Orthorhombic NbMo2 from first principles

NbMo2 was modelled from TaMo2 (Cmcm) by replacing Ta by Nb.

Method
r2SCAN: meta-GGA DFT (our DFT code), gave the structure
HSE06: hybrid DFT (our DFT code), relaxed for itself
PBEsol: plane-wave DFT (our DFT code), relaxed for itself
PET-OMAD-S: machine-learned potential, relaxed for itself

Computing times, on virtual CPUs of a shared AMD EPYC server
Method | k-points | One run
r2SCAN (our DFT code) | 12×9×12 | 76 s on 1 CPU
r2SCAN (VASP) | 12×9×12 | not given
PBEsol (our DFT code) | 12×9×12 | 64 s on 1 CPU
r2SCAN+rVV10 (VASP) | 12×9×12 | not given
OFR2 (VASP) | 12×9×12 | not given
HSE06 (our DFT code) | 10×7×10 | 33 s on 8 CPUs
HISS (our DFT code) | 10×7×10 | 37 s on 8 CPUs
PET-OMAD-S | n/a | under 1 s on 1 CPU
One run is the wall time to compute the 6-atom cell from scratch, at fixed geometry with those k-points, plus any analysis of its bands, orbitals and charges, which differs between methods.

HSE06 tends to make a metal's bands too wide and its moments too large, so a GGA is often nearer to measurement. The density of states is a broadened average over interpolated bands, and can be 20% or more from the value at the Fermi level itself.

Structure
Orthorhombic, Cmcm (No. 63), with a = 3.195 Å, b = 13.616 Å, c = 4.511 Å
Mo 4c (0, 0.5868, 1/4), 4c (0, 0.2470, 1/4)
Nb 4c (0, 0.0833, 3/4)

Stability
At 0 K, r2SCAN finds no imaginary vibration at the zone centre.

Properties
Property | Method and value
Formation energy (eV/atom) | r2SCAN gives −0.115, HSE06 gives −0.128, PBEsol gives −0.108, PET-OMAD-S gives −0.098
Volume per atom (Å³) | r2SCAN gives 16.35, HSE06 gives 16.12, PBEsol gives 15.99, PET-OMAD-S gives 15.98
Bulk modulus (GPa) | PBEsol gives 247, PET-OMAD-S gives 223
Density of states at E_F (states/eV per atom) | r2SCAN gives 0.48, HSE06 gives 0.39, PBEsol gives 0.51
Shear modulus (GPa) | PBEsol gives 104, PET-OMAD-S gives 79
Debye temperature from elasticity (K) | PBEsol gives 431, PET-OMAD-S gives 375
Highest phonon at Γ (cm⁻¹) | r2SCAN gives 262, HSE06 gives 271, PBEsol gives 264, PET-OMAD-S gives 255

It has no band gap in r2SCAN, and the states at the Fermi level are mainly Mo d and Nb d. It has none in HSE06 or HISS either.